Computed properties of Hf4Al2CN (P-3m1)

This crystal was derived from Zr4Al2CN (P-3m1; itself made from Zr2AlN by substitution) by replacing Zr by Hf.

PBEsol: plane-wave DFT (VASP), gave the structure
PET-OMat-S: machine-learned potential, relaxed for itself
LDA: plane-wave DFT (Quantum ESPRESSO), relaxed for itself

Computing times, on virtual CPUs of a shared server
Method | k-points | One run
PBEsol (VASP) | 13×13×3 | not given
LDA (Quantum ESPRESSO) | 13×13×3 | 88 s on 4 CPUs
SCAN (VASP) | 13×13×3 | not given
PET-OMat-S | n/a | under 1 s on 1 CPU
One run is the wall time to compute the 8-atom cell from scratch, at fixed geometry with those k-points, plus any analysis of its bands, orbitals and charges, which differs between methods.

The density of states is a broadened average over interpolated bands, and can be 20% or more from the value at the Fermi level itself. The formation energy's elemental references include diamond-cubic C.

Formation energy (eV/atom): PBEsol gives −0.978, PET-OMat-S gives −0.917
Volume per atom (Å³): PBEsol gives 15.80, PET-OMat-S gives 16.28, LDA gives 15.48
Bulk modulus (GPa): PET-OMat-S gives 142
Density of states at E_F (states/eV per atom): PBEsol gives 0.35, LDA gives 0.35

It has no band gap in PBEsol, and the states at the Fermi level are mainly Hf d.

At 0 K, PET-OMat-S finds no imaginary vibration in a supercell of 32 atoms.

The crystal is trigonal (P-3m1). Its primitive cell in POSCAR format:
Hf4Al2CN
1.0
3.206 0 0
-1.603 2.7765 0
0 0 14.2044
C N Al Hf
1 1 2 4
Direct
0 0 0
0 0 0.5
0.6667 0.3333 0.2521
0.3333 0.6667 0.7479
0.6667 0.3333 0.5871
0.3333 0.6667 0.0884
0.3333 0.6667 0.4129
0.6667 0.3333 0.9116